Relaxed structures: CoPtSi2

Films of CoPtSi2 with (001) faces were cut to different thicknesses. Each has the bulk's composition, and bare surfaces. Indices refer to the conventional cell of the ordered crystal (P21). The in-plane lattice was held at the bulk's, and all atoms relaxed.

The (001) surface of CoPtSi2 (P21), 4.7 Å film, relaxed in PBEsol (VASP):
8
Lattice="4.5503 0 0 0 4.6403 0 0 0 16.9383" pbc="T T F"
Pt 0.36 1.87 7.052
Si 2.671 2.773 7.073
Si 0.44 4.204 7.558
Co 2.641 0.434 7.751
Co 1.79 2.754 9.187
Si 3.99 1.884 9.38
Si 1.759 0.453 9.865
Pt 4.07 4.19 9.886

The (001) surface of CoPtSi2 (P21), 9.4 Å film, relaxed in PBEsol (VASP):
16
Lattice="4.5503 0 0 0 4.6403 0 0 0 21.6487" pbc="T T F"
Si 1.164 4.172 6.623
Pt 0.598 1.868 6.95
Si 3.099 2.884 7.466
Co 2.833 0.56 8.089
Si 0.639 0.588 8.916
Co 1.561 3.046 9.125
Si 2.869 1.54 10.223
Pt 3.73 3.902 10.418
Pt 0.581 1.582 11.23
Si 1.442 3.861 11.426
Co 2.749 0.726 12.524
Si 3.672 2.908 12.732
Co 1.478 2.88 13.56
Si 1.212 0.563 14.183
Pt 3.713 4.189 14.699
Si 3.147 1.852 15.026

The (001) surface of CoPtSi2 (P21), 14.1 Å film, relaxed in PBEsol (VASP):
24
Lattice="4.5503 0 0 0 4.6403 0 0 0 26.359" pbc="T T F"
Si 1.083 4.212 6.588
Pt 0.549 1.91 6.955
Si 3.007 2.891 7.417
Co 2.79 0.571 8.1
Si 0.598 0.592 8.898
Co 1.531 3.04 9.163
Si 2.861 1.55 10.193
Pt 3.723 3.912 10.467
Pt 0.568 1.582 11.303
Si 1.477 3.875 11.396
Co 2.804 0.723 12.763
Si 3.605 2.983 12.798
Si 0.586 0.663 13.562
Co 1.388 3.043 13.596
Si 2.714 1.555 14.963
Pt 3.623 3.902 15.056
Pt 0.468 1.592 15.892
Si 1.331 3.87 16.166
Co 2.66 0.72 17.196
Si 3.594 2.912 17.461
Co 1.401 2.891 18.259
Si 1.185 0.571 18.942
Pt 3.642 4.23 19.404
Si 3.109 1.892 19.771
